Relaxed structures: TaNb2WP4

In TaNb2WP4, every Ta atom was replaced by Ti, Zr or Hf. Each began in the structure of TaNb2WP4, and the atoms and the lattice relaxed within its symmetry.

TaNb2WP4 (Pmm2), relaxed in optB86b-vdW (VASP):
{"group": "Pmm2", "cell": {"a": 3.309, "b": 3.322, "c": 11.247}, "sites": [["Nb", "1a", 0, 0, 0.7525], ["Nb", "1d", 0.5, 0.5, 0.2447], ["P", "1a", 0, 0, 0.1645], ["P", "1b", 0, 0.5, 0.9209], ["P", "1c", 0.5, 0, 0.4151], ["P", "1d", 0.5, 0.5, 0.6678], ["Ta", "1b", 0, 0.5, 0.4987], ["W", "1c", 0.5, 0, 0.9997]]}

TaNb2WP4 (Pmm2), relaxed in OFR2 (VASP):
{"group": "Pmm2", "cell": {"a": 3.295, "b": 3.311, "c": 11.248}, "sites": [["Nb", "1a", 0, 0, 0.7528], ["Nb", "1d", 0.5, 0.5, 0.2448], ["P", "1a", 0, 0, 0.1641], ["P", "1b", 0, 0.5, 0.921], ["P", "1c", 0.5, 0, 0.4151], ["P", "1d", 0.5, 0.5, 0.6677], ["Ta", "1b", 0, 0.5, 0.4989], ["W", "1c", 0.5, 0, 0.9996]]}

TaNb2WP4 (Pmm2), relaxed in r2SCAN+SOC (our DFT code):
{"group": "Pmm2", "cell": {"a": 3.301, "b": 3.318, "c": 11.304}, "sites": [["Nb", "1a", 0, 0, 0.7529], ["Nb", "1d", 0.5, 0.5, 0.245], ["P", "1a", 0, 0, 0.1636], ["P", "1b", 0, 0.5, 0.9212], ["P", "1c", 0.5, 0, 0.4154], ["P", "1d", 0.5, 0.5, 0.6673], ["Ta", "1b", 0, 0.5, 0.4991], ["W", "1c", 0.5, 0, 0.9996]]}

TaNb2WP4 (Pmm2), relaxed in HISS (our DFT code):
{"group": "Pmm2", "cell": {"a": 3.275, "b": 3.297, "c": 11.184}, "sites": [["Nb", "1a", 0, 0, 0.7532], ["Nb", "1d", 0.5, 0.5, 0.2442], ["P", "1a", 0, 0, 0.1634], ["P", "1b", 0, 0.5, 0.9215], ["P", "1c", 0.5, 0, 0.4147], ["P", "1d", 0.5, 0.5, 0.6682], ["Ta", "1b", 0, 0.5, 0.4992], ["W", "1c", 0.5, 0, 0.9996]]}

TiNb2WP4 (Pmm2), relaxed in PBEsol (our DFT code):
{"group": "Pmm2", "cell": {"a": 3.274, "b": 3.284, "c": 11.162}, "sites": [["Nb", "1a", 0, 0, 0.7517], ["Nb", "1d", 0.5, 0.5, 0.2476], ["P", "1a", 0, 0, 0.1678], ["P", "1b", 0, 0.5, 0.9209], ["P", "1c", 0.5, 0, 0.4182], ["P", "1d", 0.5, 0.5, 0.6607], ["Ti", "1b", 0, 0.5, 0.4946], ["W", "1c", 0.5, 0, 0.0025]]}

TiNb2WP4 (Pmm2), relaxed in optB86b-vdW (VASP):
{"group": "Pmm2", "cell": {"a": 3.294, "b": 3.304, "c": 11.248}, "sites": [["Nb", "1a", 0, 0, 0.7518], ["Nb", "1d", 0.5, 0.5, 0.2477], ["P", "1a", 0, 0, 0.1677], ["P", "1b", 0, 0.5, 0.9209], ["P", "1c", 0.5, 0, 0.4178], ["P", "1d", 0.5, 0.5, 0.6609], ["Ti", "1b", 0, 0.5, 0.4947], ["W", "1c", 0.5, 0, 0.0026]]}

TiNb2WP4 (Pmm2), relaxed in OFR2 (VASP):
{"group": "Pmm2", "cell": {"a": 3.283, "b": 3.294, "c": 11.254}, "sites": [["Nb", "1a", 0, 0, 0.7523], ["Nb", "1d", 0.5, 0.5, 0.2475], ["P", "1a", 0, 0, 0.167], ["P", "1b", 0, 0.5, 0.9213], ["P", "1c", 0.5, 0, 0.4171], ["P", "1d", 0.5, 0.5, 0.6613], ["Ti", "1b", 0, 0.5, 0.4949], ["W", "1c", 0.5, 0, 0.0026]]}

TiNb2WP4 (Pmm2), relaxed in r2SCAN+SOC (our DFT code):
{"group": "Pmm2", "cell": {"a": 3.291, "b": 3.302, "c": 11.31}, "sites": [["Nb", "1a", 0, 0, 0.7525], ["Nb", "1d", 0.5, 0.5, 0.2476], ["P", "1a", 0, 0, 0.1666], ["P", "1b", 0, 0.5, 0.9216], ["P", "1c", 0.5, 0, 0.4169], ["P", "1d", 0.5, 0.5, 0.6612], ["Ti", "1b", 0, 0.5, 0.4949], ["W", "1c", 0.5, 0, 0.0028]]}

TiNb2WP4 (Pmm2), relaxed in HSE06 (our DFT code):
{"group": "Pmm2", "cell": {"a": 3.275, "b": 3.284, "c": 11.215}, "sites": [["Nb", "1a", 0, 0, 0.7515], ["Nb", "1d", 0.5, 0.5, 0.2482], ["P", "1a", 0, 0, 0.1676], ["P", "1b", 0, 0.5, 0.9213], ["P", "1c", 0.5, 0, 0.4174], ["P", "1d", 0.5, 0.5, 0.6603], ["Ti", "1b", 0, 0.5, 0.4944], ["W", "1c", 0.5, 0, 0.0033]]}

TiNb2WP4 (Pmm2), relaxed in HISS (our DFT code):
{"group": "Pmm2", "cell": {"a": 3.262, "b": 3.273, "c": 11.183}, "sites": [["Nb", "1a", 0, 0, 0.7514], ["Nb", "1d", 0.5, 0.5, 0.2484], ["P", "1a", 0, 0, 0.1674], ["P", "1b", 0, 0.5, 0.9215], ["P", "1c", 0.5, 0, 0.4175], ["P", "1d", 0.5, 0.5, 0.6599], ["Ti", "1b", 0, 0.5, 0.4944], ["W", "1c", 0.5, 0, 0.0035]]}

ZrNb2WP4 (Pmm2), relaxed in PBEsol (our DFT code):
{"group": "Pmm2", "cell": {"a": 3.318, "b": 3.321, "c": 11.449}, "sites": [["Nb", "1a", 0, 0, 0.7614], ["Nb", "1d", 0.5, 0.5, 0.2389], ["P", "1a", 0, 0, 0.1624], ["P", "1b", 0, 0.5, 0.9248], ["P", "1c", 0.5, 0, 0.403], ["P", "1d", 0.5, 0.5, 0.6746], ["W", "1c", 0.5, 0, 0.0016], ["Zr", "1b", 0, 0.5, 0.4973]]}

ZrNb2WP4 (Pmm2), relaxed in optB86b-vdW (VASP):
{"group": "Pmm2", "cell": {"a": 3.341, "b": 3.341, "c": 11.524}, "sites": [["Nb", "1a", 0, 0, 0.2388], ["Nb", "1d", 0.5, 0.5, 0.7609], ["P", "1a", 0, 0, 0.8375], ["P", "1b", 0, 0.5, 0.5969], ["P", "1c", 0.5, 0, 0.0753], ["P", "1d", 0.5, 0.5, 0.3256], ["W", "1b", 0, 0.5, 0.9983], ["Zr", "1c", 0.5, 0, 0.5027]]}

ZrNb2WP4 (Pmm2), relaxed in OFR2 (VASP):
{"group": "Pmm2", "cell": {"a": 3.33, "b": 3.331, "c": 11.53}, "sites": [["Nb", "1a", 0, 0, 0.7616], ["Nb", "1d", 0.5, 0.5, 0.239], ["P", "1a", 0, 0, 0.1619], ["P", "1b", 0, 0.5, 0.925], ["P", "1c", 0.5, 0, 0.4028], ["P", "1d", 0.5, 0.5, 0.6746], ["W", "1c", 0.5, 0, 0.0017], ["Zr", "1b", 0, 0.5, 0.4974]]}

ZrNb2WP4 (Pmm2), relaxed in r2SCAN+SOC (our DFT code):
{"group": "Pmm2", "cell": {"a": 3.34, "b": 3.341, "c": 11.591}, "sites": [["Nb", "1a", 0, 0, 0.7619], ["Nb", "1d", 0.5, 0.5, 0.2389], ["P", "1a", 0, 0, 0.1614], ["P", "1b", 0, 0.5, 0.9253], ["P", "1c", 0.5, 0, 0.4025], ["P", "1d", 0.5, 0.5, 0.6747], ["W", "1c", 0.5, 0, 0.0019], ["Zr", "1b", 0, 0.5, 0.4974]]}

ZrNb2WP4 (Pmm2), relaxed in HSE06 (our DFT code):
{"group": "Pmm2", "cell": {"a": 3.324, "b": 3.326, "c": 11.49}, "sites": [["Nb", "1a", 0, 0, 0.2391], ["Nb", "1d", 0.5, 0.5, 0.7609], ["P", "1a", 0, 0, 0.8376], ["P", "1b", 0, 0.5, 0.5974], ["P", "1c", 0.5, 0, 0.0748], ["P", "1d", 0.5, 0.5, 0.3259], ["W", "1b", 0, 0.5, 0.9976], ["Zr", "1c", 0.5, 0, 0.5026]]}

ZrNb2WP4 (Pmm2), relaxed in HISS (our DFT code):
{"group": "Pmm2", "cell": {"a": 3.314, "b": 3.317, "c": 11.471}, "sites": [["Nb", "1a", 0, 0, 0.2396], ["Nb", "1d", 0.5, 0.5, 0.7607], ["P", "1a", 0, 0, 0.8377], ["P", "1b", 0, 0.5, 0.5976], ["P", "1c", 0.5, 0, 0.0747], ["P", "1d", 0.5, 0.5, 0.3264], ["W", "1b", 0, 0.5, 0.997], ["Zr", "1c", 0.5, 0, 0.5023]]}

HfNb2WP4 (Pmm2), relaxed in PBEsol (our DFT code):
{"group": "Pmm2", "cell": {"a": 3.313, "b": 3.316, "c": 11.389}, "sites": [["Hf", "1c", 0.5, 0, 0.5026], ["Nb", "1a", 0, 0, 0.2407], ["Nb", "1d", 0.5, 0.5, 0.7596], ["P", "1a", 0, 0, 0.8367], ["P", "1b", 0, 0.5, 0.5941], ["P", "1c", 0.5, 0, 0.076], ["P", "1d", 0.5, 0.5, 0.328], ["W", "1b", 0, 0.5, 0.9983]]}

HfNb2WP4 (Pmm2), relaxed in optB86b-vdW (VASP):
{"group": "Pmm2", "cell": {"a": 3.333, "b": 3.338, "c": 11.466}, "sites": [["Hf", "1c", 0.5, 0, 0.5025], ["Nb", "1a", 0, 0, 0.2408], ["Nb", "1d", 0.5, 0.5, 0.7595], ["P", "1a", 0, 0, 0.8367], ["P", "1b", 0, 0.5, 0.5941], ["P", "1c", 0.5, 0, 0.0761], ["P", "1d", 0.5, 0.5, 0.3282], ["W", "1b", 0, 0.5, 0.9983]]}

HfNb2WP4 (Pmm2), relaxed in OFR2 (VASP):
{"group": "Pmm2", "cell": {"a": 3.321, "b": 3.326, "c": 11.46}, "sites": [["Hf", "1c", 0.5, 0, 0.5024], ["Nb", "1a", 0, 0, 0.2408], ["Nb", "1d", 0.5, 0.5, 0.7594], ["P", "1a", 0, 0, 0.837], ["P", "1b", 0, 0.5, 0.5939], ["P", "1c", 0.5, 0, 0.0759], ["P", "1d", 0.5, 0.5, 0.3285], ["W", "1b", 0, 0.5, 0.9982]]}

HfNb2WP4 (Pmm2), relaxed in r2SCAN+SOC (our DFT code):
{"group": "Pmm2", "cell": {"a": 3.331, "b": 3.336, "c": 11.517}, "sites": [["Hf", "1c", 0.5, 0, 0.5023], ["Nb", "1a", 0, 0, 0.2407], ["Nb", "1d", 0.5, 0.5, 0.7593], ["P", "1a", 0, 0, 0.8374], ["P", "1b", 0, 0.5, 0.594], ["P", "1c", 0.5, 0, 0.0757], ["P", "1d", 0.5, 0.5, 0.3286], ["W", "1b", 0, 0.5, 0.998]]}

HfNb2WP4 (Pmm2), relaxed in HSE06 (our DFT code):
{"group": "Pmm2", "cell": {"a": 3.317, "b": 3.325, "c": 11.447}, "sites": [["Hf", "1c", 0.5, 0, 0.5022], ["Nb", "1a", 0, 0, 0.2408], ["Nb", "1d", 0.5, 0.5, 0.7598], ["P", "1a", 0, 0, 0.837], ["P", "1b", 0, 0.5, 0.5952], ["P", "1c", 0.5, 0, 0.0755], ["P", "1d", 0.5, 0.5, 0.3281], ["W", "1b", 0, 0.5, 0.9975]]}

HfNb2WP4 (Pmm2), relaxed in HISS (our DFT code):
{"group": "Pmm2", "cell": {"a": 3.307, "b": 3.313, "c": 11.422}, "sites": [["Hf", "1c", 0.5, 0, 0.5022], ["Nb", "1a", 0, 0, 0.241], ["Nb", "1d", 0.5, 0.5, 0.7596], ["P", "1a", 0, 0, 0.8372], ["P", "1b", 0, 0.5, 0.5953], ["P", "1c", 0.5, 0, 0.0753], ["P", "1d", 0.5, 0.5, 0.3283], ["W", "1b", 0, 0.5, 0.9971]]}

ZrNb2WP4 (Pmm2), held on the lattice of TaNb2WP4, relaxed in r2SCAN (our DFT code):
{"group": "Pmm2", "cell": {"a": 3.301, "b": 3.319, "c": 11.3}, "sites": [["Nb", "1a", 0, 0, 0.761], ["Nb", "1d", 0.5, 0.5, 0.239], ["P", "1a", 0, 0, 0.1626], ["P", "1b", 0, 0.5, 0.9249], ["P", "1c", 0.5, 0, 0.4035], ["P", "1d", 0.5, 0.5, 0.6746], ["W", "1c", 0.5, 0, 0.0011], ["Zr", "1b", 0, 0.5, 0.4972]]}

ZrNb2WP4 (Pmm2), held on the lattice of TaNb2WP4, relaxed in PBEsol (our DFT code):
{"group": "Pmm2", "cell": {"a": 3.288, "b": 3.302, "c": 11.168}, "sites": [["Nb", "1a", 0, 0, 0.7603], ["Nb", "1d", 0.5, 0.5, 0.2389], ["P", "1a", 0, 0, 0.1637], ["P", "1b", 0, 0.5, 0.9245], ["P", "1c", 0.5, 0, 0.4042], ["P", "1d", 0.5, 0.5, 0.6746], ["W", "1c", 0.5, 0, 0.0008], ["Zr", "1b", 0, 0.5, 0.497]]}

ZrNb2WP4 (Pmm2), held on the lattice of TaNb2WP4, relaxed in optB86b-vdW (VASP):
{"group": "Pmm2", "cell": {"a": 3.309, "b": 3.322, "c": 11.247}, "sites": [["Nb", "1a", 0, 0, 0.7602], ["Nb", "1d", 0.5, 0.5, 0.2391], ["P", "1a", 0, 0, 0.1637], ["P", "1b", 0, 0.5, 0.9244], ["P", "1c", 0.5, 0, 0.4042], ["P", "1d", 0.5, 0.5, 0.6744], ["W", "1c", 0.5, 0, 0.0009], ["Zr", "1b", 0, 0.5, 0.4971]]}

ZrNb2WP4 (Pmm2), held on the lattice of TaNb2WP4, relaxed in OFR2 (VASP):
{"group": "Pmm2", "cell": {"a": 3.294, "b": 3.311, "c": 11.248}, "sites": [["Nb", "1a", 0, 0, 0.7607], ["Nb", "1d", 0.5, 0.5, 0.239], ["P", "1a", 0, 0, 0.1631], ["P", "1b", 0, 0.5, 0.9246], ["P", "1c", 0.5, 0, 0.4038], ["P", "1d", 0.5, 0.5, 0.6746], ["W", "1c", 0.5, 0, 0.001], ["Zr", "1b", 0, 0.5, 0.4972]]}

ZrNb2WP4 (Pmm2), held on the lattice of TaNb2WP4, relaxed in r2SCAN+SOC (our DFT code):
{"group": "Pmm2", "cell": {"a": 3.301, "b": 3.318, "c": 11.304}, "sites": [["Nb", "1a", 0, 0, 0.761], ["Nb", "1d", 0.5, 0.5, 0.239], ["P", "1a", 0, 0, 0.1626], ["P", "1b", 0, 0.5, 0.9249], ["P", "1c", 0.5, 0, 0.4035], ["P", "1d", 0.5, 0.5, 0.6746], ["W", "1c", 0.5, 0, 0.0011], ["Zr", "1b", 0, 0.5, 0.4972]]}

ZrNb2WP4 (Pmm2), held on the lattice of TaNb2WP4, relaxed in HSE06 (our DFT code):
{"group": "Pmm2", "cell": {"a": 3.288, "b": 3.308, "c": 11.2}, "sites": [["Nb", "1a", 0, 0, 0.7602], ["Nb", "1d", 0.5, 0.5, 0.2392], ["P", "1a", 0, 0, 0.1636], ["P", "1b", 0, 0.5, 0.9249], ["P", "1c", 0.5, 0, 0.4037], ["P", "1d", 0.5, 0.5, 0.6742], ["W", "1c", 0.5, 0, 0.0013], ["Zr", "1b", 0, 0.5, 0.497]]}

ZrNb2WP4 (Pmm2), held on the lattice of TaNb2WP4, relaxed in HISS (our DFT code):
{"group": "Pmm2", "cell": {"a": 3.276, "b": 3.297, "c": 11.186}, "sites": [["Nb", "1a", 0, 0, 0.76], ["Nb", "1d", 0.5, 0.5, 0.2393], ["P", "1a", 0, 0, 0.1634], ["P", "1b", 0, 0.5, 0.925], ["P", "1c", 0.5, 0, 0.4034], ["P", "1d", 0.5, 0.5, 0.6739], ["W", "1c", 0.5, 0, 0.0019], ["Zr", "1b", 0, 0.5, 0.4973]]}
